Relaxed structures: K3Ta2FeO9

One point defect at a time was put into K3Ta2FeO9: O vacancy (next to 1 Fe and 1 Ta); K vacancy (site 2 of 2). The perfect cell has 30 atoms. Its lattice was held, and the atoms relaxed.

K3Ta2FeO9 (P-3m1), spin-polarized, relaxed in r2SCAN:
{"group": "P-3m1", "cell": {"a": 5.512, "c": 6.751}, "sites": [["Fe", "1b", 0, 0, 0.5], ["K", "1a", 0, 0, 0], ["K", "2d", "1/3", "2/3", 0.335], ["O", "3e", 0, 0.5, 0], ["O", "6i", 0.1606, 0.3213, 0.659], ["Ta", "2d", "1/3", "2/3", 0.8243]]}

K3Ta2FeO9 (P-3m1), spin-polarized, relaxed in PBEsol:
{"group": "P-3m1", "cell": {"a": 5.5, "c": 6.739}, "sites": [["Fe", "1b", 0, 0, 0.5], ["K", "1a", 0, 0, 0], ["K", "2d", "1/3", "2/3", 0.6655], ["O", "3e", 0, 0.5, 0], ["O", "6i", 0.1605, 0.3211, 0.3413], ["Ta", "2d", "1/3", "2/3", 0.1764]]}

A neutral O vacancy (next to 1 Fe and 1 Ta) in K3Ta2FeO9 (P-3m1), 30-atom cell, spin-polarized, relaxed in r2SCAN:
29
Lattice="5.5117 0 0 -2.7558 4.7732 0 0 0 13.503" pbc="T T T"
O 1.214 2.481 0.108
Ta 2.682 1.634 1.129
O 4.035 0.853 2.216
K -0.06 3.217 2.26
O 1.296 0.75 2.387
O 2.755 3.276 2.387
Fe 5.377 0.078 3.248
O 0.009 1.544 4.454
K 2.821 1.554 4.47
O 1.423 3.993 4.454
Ta 0.243 3.042 5.705
O -1.331 2.393 6.632
O 0.018 4.729 6.632
O 1.5 2.316 6.765
K -2.642 4.707 6.796
Ta 2.904 1.506 8.025
O 1.499 0.733 9
O 4.333 0.68 8.976
K 0.093 3.128 9.049
O 2.871 3.108 9
Fe -2.709 4.746 10.156
O -0.058 1.627 11.249
O 1.317 4.01 11.249
O -1.516 4.058 11.212
K 2.719 1.612 11.254
Ta -0.03 3.2 12.311
O 2.604 0.091 13.492
K 5.421 0.052 13.492
O 3.979 2.473 13.492

A neutral O vacancy (next to 1 Fe and 1 Ta) in K3Ta2FeO9 (P-3m1), 30-atom cell, spin-polarized, relaxed in PBEsol:
29
Lattice="5.5003 0 0 -2.7501 4.7634 0 0 0 13.4779" pbc="T T T"
O 1.271 2.442 0.057
Ta 2.696 1.619 1.111
O 4.047 0.839 2.222
K -0.032 3.194 2.229
O 1.308 0.745 2.37
O 2.759 3.259 2.37
Fe 5.379 0.07 3.248
O -0.003 1.551 4.46
K 2.798 1.56 4.464
O 1.406 3.991 4.46
Ta 0.198 3.061 5.697
O -1.379 2.411 6.656
O -0.027 4.752 6.656
O 1.443 2.342 6.783
K -2.691 4.729 6.811
Ta 2.844 1.534 8.039
O 1.405 0.743 9.035
O 4.246 0.724 8.991
K 0.049 3.147 9.026
O 2.809 3.176 9.035
Fe -2.715 4.743 10.134
O 0 1.539 11.181
K 2.739 1.594 11.237
O -1.427 3.999 11.168
O 1.417 3.994 11.181
Ta -0.024 3.189 12.236
O 2.668 0.048 13.449
K 5.451 0.029 13.449
O 4.043 2.43 13.449

A neutral K vacancy (site 2 of 2) in K3Ta2FeO9 (P-3m1), 30-atom cell, spin-polarized, relaxed in r2SCAN:
29
Lattice="5.5117 0 0 -2.7558 4.7732 0 0 0 13.503" pbc="T T T"
K 0 0 0.043
Ta 2.756 1.591 1.255
O 1.322 0.763 2.311
O 4.19 0.763 2.311
O 2.756 3.247 2.311
Fe 0 0 3.346
O 0 1.52 4.441
O -1.439 4.013 4.441
O 1.439 4.013 4.441
K 2.756 1.591 4.476
Ta 0 3.182 5.48
K 0 0 6.748
O -1.376 2.388 6.73
O 1.376 2.388 6.73
O 0 4.771 6.73
Ta 2.756 1.591 7.9
O 1.33 0.768 9.048
O 4.182 0.768 9.048
K 0 3.182 9.016
O 2.756 3.238 9.048
Fe 0 0 10.153
O 0 1.528 11.204
K 2.756 1.591 11.24
O -1.432 4.009 11.204
O 1.432 4.009 11.204
Ta 0 3.182 12.428
O 2.756 0.017 13.501
O 1.393 2.378 13.501
O 4.119 2.378 13.501

A neutral K vacancy (site 2 of 2) in K3Ta2FeO9 (P-3m1), 30-atom cell, spin-polarized, relaxed in PBEsol:
29
Lattice="5.5003 0 0 -2.7501 4.7634 0 0 0 13.4779" pbc="T T T"
K 0 0 0.044
Ta 2.75 1.588 1.246
O 1.318 0.761 2.309
O 4.182 0.761 2.309
O 2.75 3.241 2.309
Fe 0 0 3.34
O 0 1.517 4.432
O -1.437 4.005 4.432
O 1.437 4.005 4.432
K 2.75 1.588 4.468
Ta 0 3.176 5.473
K 0 0 6.736
O -1.373 2.383 6.719
O 1.373 2.383 6.719
O 0 4.761 6.719
Ta 2.75 1.588 7.896
O 1.326 0.766 9.034
O 4.174 0.766 9.034
K 0 3.176 8.997
O 2.75 3.232 9.034
Fe 0 0 10.131
O 0 1.526 11.183
K 2.75 1.588 11.222
O -1.428 4 11.183
O 1.428 4 11.183
Ta 0 3.176 12.384
O 2.75 0.017 13.476
O 1.39 2.373 13.476
O 4.11 2.373 13.476
